Relaxed structures: RhNiP

In RhNiP, every Rh atom was replaced by Li, Cu or Au. Each began in the structure of RhNiP, and the atoms and the lattice relaxed within its symmetry.

RhNiP (P4/nmm), relaxed in vdW-DF3-opt1 (Quantum ESPRESSO):
{"group": "P4/nmm", "origin": 2, "cell": {"a": 3.485, "c": 5.862}, "sites": [["Ni", "2a", 0.25, 0.75, 0], ["P", "2c", 0.25, 0.25, 0.2476], ["Rh", "2c", 0.25, 0.25, 0.632]]}

RhNiP (P4/nmm), relaxed in revTPSS (VASP):
{"group": "P4/nmm", "origin": 2, "cell": {"a": 3.459, "c": 5.867}, "sites": [["Ni", "2a", 0.25, 0.75, 0], ["P", "2c", 0.25, 0.25, 0.248], ["Rh", "2c", 0.25, 0.25, 0.6336]]}

LiNiP (P4/nmm), relaxed in r2SCAN (our DFT code):
{"group": "P4/nmm", "origin": 2, "cell": {"a": 3.704, "c": 5.817}, "sites": [["Li", "2c", 0.25, 0.25, 0.6607], ["Ni", "2a", 0.25, 0.75, 0], ["P", "2c", 0.25, 0.25, 0.2171]]}

LiNiP (P4/nmm), relaxed in PBEsol (our DFT code):
{"group": "P4/nmm", "origin": 2, "cell": {"a": 3.664, "c": 5.806}, "sites": [["Li", "2c", 0.25, 0.25, 0.6613], ["Ni", "2a", 0.25, 0.75, 0], ["P", "2c", 0.25, 0.25, 0.2216]]}

LiNiP (P4/nmm), relaxed in vdW-DF3-opt1 (Quantum ESPRESSO):
{"group": "P4/nmm", "origin": 2, "cell": {"a": 3.676, "c": 5.801}, "sites": [["Li", "2c", 0.25, 0.25, 0.662], ["Ni", "2a", 0.25, 0.75, 0], ["P", "2c", 0.25, 0.25, 0.224]]}

CuNiP (P4/nmm), relaxed in PBEsol (our DFT code):
{"group": "P4/nmm", "origin": 2, "cell": {"a": 3.58, "c": 5.524}, "sites": [["Cu", "2c", 0.25, 0.25, 0.6624], ["Ni", "2a", 0.25, 0.75, 0], ["P", "2c", 0.25, 0.25, 0.2555]]}

CuNiP (P4/nmm), relaxed in vdW-DF3-opt1 (Quantum ESPRESSO):
{"group": "P4/nmm", "origin": 2, "cell": {"a": 3.602, "c": 5.529}, "sites": [["Cu", "2c", 0.25, 0.25, 0.6639], ["Ni", "2a", 0.25, 0.75, 0], ["P", "2c", 0.25, 0.25, 0.256]]}

CuNiP (P4/nmm), relaxed in revTPSS (VASP):
{"group": "P4/nmm", "origin": 2, "cell": {"a": 3.566, "c": 5.562}, "sites": [["Cu", "2c", 0.25, 0.25, 0.6658], ["Ni", "2a", 0.25, 0.75, 0], ["P", "2c", 0.25, 0.25, 0.257]]}

AuNiP (P4/nmm), unstable to distortion according to a learned potential, relaxed in vdW-DF3-opt1 (Quantum ESPRESSO):
{"group": "P4/nmm", "origin": 2, "cell": {"a": 3.869, "c": 5.72}, "sites": [["Au", "2c", 0.25, 0.25, 0.6489], ["Ni", "2a", 0.25, 0.75, 0], ["P", "2c", 0.25, 0.25, 0.2213]]}

AuNiP (P4/nmm), unstable to distortion according to a learned potential, relaxed in revTPSS (VASP):
{"group": "P4/nmm", "origin": 2, "cell": {"a": 3.817, "c": 5.733}, "sites": [["Au", "2c", 0.25, 0.25, 0.6543], ["Ni", "2a", 0.25, 0.75, 0], ["P", "2c", 0.25, 0.25, 0.2269]]}

LiNiP (P4/nmm), held on the lattice of RhNiP, relaxed in r2SCAN (our DFT code):
{"group": "P4/nmm", "origin": 2, "cell": {"a": 3.491, "c": 5.834}, "sites": [["Li", "2c", 0.25, 0.25, 0.6555], ["Ni", "2a", 0.25, 0.75, 0], ["P", "2c", 0.25, 0.25, 0.2358]]}

LiNiP (P4/nmm), held on the lattice of RhNiP, relaxed in PBEsol (our DFT code):
{"group": "P4/nmm", "origin": 2, "cell": {"a": 3.465, "c": 5.838}, "sites": [["Li", "2c", 0.25, 0.25, 0.656], ["Ni", "2a", 0.25, 0.75, 0], ["P", "2c", 0.25, 0.25, 0.2386]]}

LiNiP (P4/nmm), held on the lattice of RhNiP, relaxed in vdW-DF3-opt1 (Quantum ESPRESSO):
{"group": "P4/nmm", "origin": 2, "cell": {"a": 3.485, "c": 5.862}, "sites": [["Li", "2c", 0.25, 0.25, 0.6565], ["Ni", "2a", 0.25, 0.75, 0], ["P", "2c", 0.25, 0.25, 0.2392]]}

LiNiP (P4/nmm), held on the lattice of RhNiP, relaxed in revTPSS (VASP):
{"group": "P4/nmm", "origin": 2, "cell": {"a": 3.459, "c": 5.866}, "sites": [["Li", "2c", 0.25, 0.25, 0.6594], ["Ni", "2a", 0.25, 0.75, 0], ["P", "2c", 0.25, 0.25, 0.2413]]}
